Relaxed structures: CdNiO2

In CdNiO2, every Cd atom was replaced by Mg, Zn or Hg. Each began in the structure of CdNiO2, and the atoms and the lattice relaxed within its symmetry.

HgNiO2 (R-3m), held on the lattice of CdNiO2, spin-polarized, relaxed in PBEsol (VASP):
{"group": "R-3m", "cell": {"a": 3.12, "c": 15.401}, "sites": [["Hg", "3a", 0, 0, 0], ["Ni", "3b", 0, 0, 0.5], ["O", "6c", 0, 0, 0.2225]]}
